Relaxed structures: GeSb2S2Te2

One point defect at a time was put into GeSb2S2Te2: Ge vacancy; Sb vacancy (site 1 of 2); Sb interstitial. The perfect cell has 28 atoms. Its lattice was held, and the atoms relaxed.

A neutral Ge vacancy in GeSb2S2Te2 (R3m), 28-atom cell, relaxed in rev-vdW-DF2 (VASP):
{"group": "R3m", "cell": {"a": 8.184, "c": 39.07}, "sites": [["Ge", "9b", 0.0129, 0.5065, 0.9313], ["S", "3a", 0, 0, 0.211], ["S", "3a", 0, 0, 0.366], ["S", "9b", 0.1701, 0.3402, 0.5434], ["S", "9b", 0.1701, 0.3402, 0.6983], ["Sb", "3a", 0, 0, 0.0626], ["Sb", "3a", 0, 0, 0.5028], ["Sb", "9b", 0.0069, 0.5035, 0.0684], ["Sb", "9b", 0.0087, 0.5043, 0.5102], ["Te", "3a", 0, 0, 0.6319], ["Te", "3a", 0, 0, 0.7882], ["Te", "9b", 0.0024, 0.5012, 0.7878], ["Te", "9b", 0.0173, 0.5087, 0.6306]]}

A neutral Sb vacancy (site 1 of 2) in GeSb2S2Te2 (R3m), 28-atom cell, relaxed in rev-vdW-DF2 (VASP):
{"group": "R3m", "cell": {"a": 8.184, "c": 39.07}, "sites": [["Ge", "3a", 0, 0, 0.9258], ["Ge", "9b", 0.1671, 0.3341, 0.2606], ["S", "3a", 0, 0, 0.2127], ["S", "3a", 0, 0, 0.3643], ["S", "9b", 0.0162, 0.5081, 0.3676], ["S", "9b", 0.1738, 0.3477, 0.5454], ["Sb", "3a", 0, 0, 0.5006], ["Sb", "9b", 0.0007, 0.5004, 0.5084], ["Sb", "9b", 0.1739, 0.3478, 0.3983], ["Te", "3a", 0, 0, 0.6318], ["Te", "3a", 0, 0, 0.79], ["Te", "9b", 0.0011, 0.5005, 0.6316], ["Te", "9b", 0.0097, 0.5048, 0.7904]]}

A neutral Sb interstitial in GeSb2S2Te2 (R3m), 28-atom cell, relaxed in rev-vdW-DF2 (VASP):
29
Lattice="8.1841 0 0 4.0921 -7.0877 0 -4.0921 2.3626 -13.0232" pbc="T T T"
Te 0.097 0.084 -11.555
Te 2.144 -3.494 -11.538
Te 6.184 -3.646 -11.415
Te 4.142 -0.029 -11.407
Sb 4.241 -2.321 -9.473
Sb 0.079 -2.18 -9.443
Sb -1.816 1.393 -9.325
Sb 2.13 1.052 -9.07
S 6.188 -0.887 -8.227
S 2.056 -1.265 -8.016
S 4.21 -4.854 -7.877
S 7.4 -3.261 -7.414
Sb 8.434 -5.484 -7.226
Te -0.014 -0.15 -5.177
Te 2.07 -3.686 -5.093
Te 6.047 -3.73 -4.862
Te 4.067 -0.348 -4.882
Ge 10.278 -6.063 -3.598
Ge 8.197 -2.46 -3.6
Ge 6.045 -6.157 -3.531
Ge 4.012 -2.675 -3.412
S 4.058 -4.899 -1.773
S 8.265 -4.727 -1.805
S 2.002 -1.261 -1.772
S 6.295 -1.199 -1.834
Sb 0.05 -0.07 -0.488
Sb 4.144 0.048 -0.482
Sb 6.249 -3.537 -0.411
Sb 2.113 -3.611 -0.287
